Computed properties of Mg4AgBi2Sb3 (Pm)

Mg4AgBi2Sb3 was derived from Mg4AuBi2Sb3 (Pm; itself made from CaMg2Bi2 by substitution) by replacing Au by Ag.

How was it computed?
The geometry is from PBE (VASP, 500 eV cutoff) under symmetry constraints. Values from the machine-learned potential PET-OMAD-S follow a separate relaxation.

Computing times, on virtual CPUs of a shared server
Method | k-points | One run
PBE (VASP) | 5×7×4 | 4.8 min on 2 CPUs
revTPSS (VASP) | 5×7×4 | 10 min on 4 CPUs
HSE06+D3(BJ) (VASP) | 3×4×2 | 7.4 min on 6 CPUs
PET-OMAD-S | n/a | under 1 s on 1 CPU
One run is the wall time to compute the 10-atom cell from scratch, at fixed geometry with those k-points, plus any analysis of its bands, orbitals and charges, which differs between methods.

An atom moved by 0.8 Å as the cell relaxed, so its bonds may not be those that it was built with.

What does the calculation predict?
Property | PBE | PET-OMAD-S
Formation energy (eV/atom) | −0.093 | −0.090
Volume per atom (Å³) | 29.27 | 27.53
Bulk modulus (GPa) | n/a | 39

It has no band gap in PBE.

What is known of its stability?
At 0 K, PET-OMAD-S finds a vibration that is very soft or unstable.

Where are the atoms?
The crystal is monoclinic (Pm). Its primitive cell in extended XYZ format, in Å:
10
Lattice="7.4324 0 -0.2197 0 4.8943 0 -0.8759 0 8.0723" pbc="T T T"
Mg 3.756 2.447 6.548
Mg 1.708 0 5.276
Mg 5.005 0 2.509
Mg 2.941 2.447 1.174
Sb -0.655 0 8.05
Sb 4.7 0 5.342
Sb 0.789 2.447 6.521
Ag 5.972 2.447 4.297
Bi 6.073 2.447 1.151
Bi 2.056 0 2.431